Orthorhombic YSc2GaN4 from first principles

This crystal was built from YIn2GaN4 (Pmm2; itself made from GaAlN2 by substitution) by replacing In by Sc.

The geometry is from HSE06 (our DFT code, 420 eV cutoff) under symmetry constraints. Single-point runs followed with RPA@r2SCAN (VASP). Values from r2SCAN (our DFT code) and the machine-learned potential PET-OMAD-S follow a separate relaxation.

Computing times, on virtual CPUs of a shared Intel Xeon server
Method | k-points | One run
HSE06 (our DFT code) | 7×4×5 | 3.4 min on 2 CPUs
r2SCAN (our DFT code) | 7×4×5 | 2 min on 1 CPU
r2SCAN+rVV10 (our DFT code) | 7×4×5 | 66 s on 1 CPU
mTASK (VASP) | 7×4×5 | not given
DD-PBE0 (our DFT code) | 4×2×3 | 98 s on 1 CPU
RPA@r2SCAN (VASP) | n/a | not given
HSE06+BSE (VASP) | 9×4×6 | not given
PET-OMAD-S | n/a | under 1 s on 1 CPU
One run is the wall time to compute the 8-atom cell from scratch, at fixed geometry with those k-points, plus any analysis of its bands, orbitals and charges, which differs between methods. One run of DD-PBE0 (our DFT code) leaves out the run for its permittivity. The time of a method with +BSE in its name includes its semilocal bands and screening, but not the run whose gap it borrows. The RPA's time for a cell covers about twenty starts of its program, on the primitive cell and several k-meshes, which count as one run.

The RPA's numerical error is about 5 meV per atom in a crystal with a clear gap and 15 in one without, or at times three times that, so it doesn't resolve smaller differences.

The crystal is orthorhombic (Pmm2). Its primitive cell in POSCAR format:
YSc2GaN4
1.0
3.4517 0 0
0 7.0523 0
0 0 4.7372
N Ga Y Sc
4 1 1 2
Direct
0 0.2273 0.2517
0.5 0 0.7807
0 0.7727 0.2517
0.5 0.5 0.7041
0 0 0.0097
0 0.5 0.9999
0.5 0.2341 0.5011
0.5 0.7659 0.5011

Y has 4 N at 2.22 to 2.26 Å; Sc has 4 N at 2.09 to 2.12 Å; Ga has 4 N at 1.97 to 2.04 Å.

At 0 K, HSE06 finds no imaginary vibration at the zone centre.

Band gap (eV): HSE06 gives 3.53, r2SCAN gives 2.79
Formation energy (eV/atom): HSE06 gives −1.329, r2SCAN gives −1.436, RPA@r2SCAN gives −1.318, PET-OMAD-S gives −1.353
Volume per atom (Å³): HSE06 gives 14.41, r2SCAN gives 14.46, PET-OMAD-S gives 14.22
Bulk modulus (GPa): PET-OMAD-S gives 134
Harmonic-mean electron mass (m_e): r2SCAN gives 0.750
Harmonic-mean hole mass (m_e): r2SCAN gives 1.50
Shear modulus (GPa): PET-OMAD-S gives 39

In HSE06 the gap is indirect. Excitons were added by the Bethe-Salpeter equation (HSE06+BSE, in VASP), on r2SCAN bands moved rigidly to the gap of HSE06. The equation's k-mesh and limited bands can put its refractive index 5% off, or 10% near the absorption edge. HSE06's gap is often 1 to 3 eV too narrow in a wide-gap crystal, and about 1 eV in a thin film, which puts the excitons too low by as much, and an index up to 15% too high. In HSE06+BSE, the mean refractive index at 589 nm is 2.65.